Relaxed structures: Th5Sn3

In Th5Sn3, every Th atom was replaced by Zr, La or Lu. Each began in the structure of Th5Sn3, and the atoms and the lattice relaxed within its symmetry.

Lu5Sn3 (P63/mcm), relaxed in r2SCAN:
{"group": "P6_3/mcm", "cell": {"a": 8.714, "c": 6.36}, "sites": [["Lu", "4d", "1/3", "2/3", 0], ["Lu", "6g", 0, 0.2373, 0.25], ["Sn", "6g", 0, 0.3946, 0.75]]}

La5Sn3 (P63/mcm), held on the lattice of Th5Sn3, relaxed in r2SCAN:
{"group": "P6_3/mcm", "cell": {"a": 9.452, "c": 6.482}, "sites": [["La", "4d", "1/3", "2/3", 0], ["La", "6g", 0, 0.2456, 0.25], ["Sn", "6g", 0, 0.3893, 0.75]]}

La5Sn3 (P63/mcm), held on the lattice of Th5Sn3, relaxed in PBEsol:
{"group": "P6_3/mcm", "cell": {"a": 9.331, "c": 6.35}, "sites": [["La", "4d", "1/3", "2/3", 0], ["La", "6g", 0, 0.2454, 0.25], ["Sn", "6g", 0, 0.391, 0.75]]}
